Relaxed structures: BSi2P

Hydrostatic pressure was applied to BSi2P. The atoms and the lattice relaxed at each pressure.

BSi2P (I-42d), at 4 GPa, relaxed in r2SCAN (VASP):
{"group": "I-42d", "cell": {"a": 4.913, "c": 9.757}, "sites": [["B", "4a", 0, 0, 0], ["P", "4b", 0, 0, 0.5], ["Si", "8d", 0.201, 0.75, 0.125]]}

BSi2P (I-42d), at 4 GPa, relaxed in PBEsol (VASP):
{"group": "I-42d", "cell": {"a": 4.906, "c": 9.741}, "sites": [["B", "4a", 0, 0, 0], ["P", "4b", 0, 0, 0.5], ["Si", "8d", 0.1999, 0.75, 0.125]]}

BSi2P (I-42d), at 8 GPa, relaxed in r2SCAN (VASP):
{"group": "I-42d", "cell": {"a": 4.87, "c": 9.67}, "sites": [["B", "4a", 0, 0, 0], ["P", "4b", 0, 0, 0.5], ["Si", "8d", 0.2005, 0.75, 0.125]]}

BSi2P (I-42d), at 8 GPa, relaxed in PBEsol (VASP):
{"group": "I-42d", "cell": {"a": 4.862, "c": 9.651}, "sites": [["B", "4a", 0, 0, 0], ["P", "4b", 0, 0, 0.5], ["Si", "8d", 0.1994, 0.75, 0.125]]}

BSi2P (I-42d), at 12 GPa, relaxed in r2SCAN (VASP):
{"group": "I-42d", "cell": {"a": 4.831, "c": 9.591}, "sites": [["B", "4a", 0, 0, 0], ["P", "4b", 0, 0, 0.5], ["Si", "8d", 0.2001, 0.75, 0.125]]}

BSi2P (I-42d), at 12 GPa, relaxed in PBEsol (VASP):
{"group": "I-42d", "cell": {"a": 4.823, "c": 9.571}, "sites": [["B", "4a", 0, 0, 0], ["P", "4b", 0, 0, 0.5], ["Si", "8d", 0.1989, 0.75, 0.125]]}
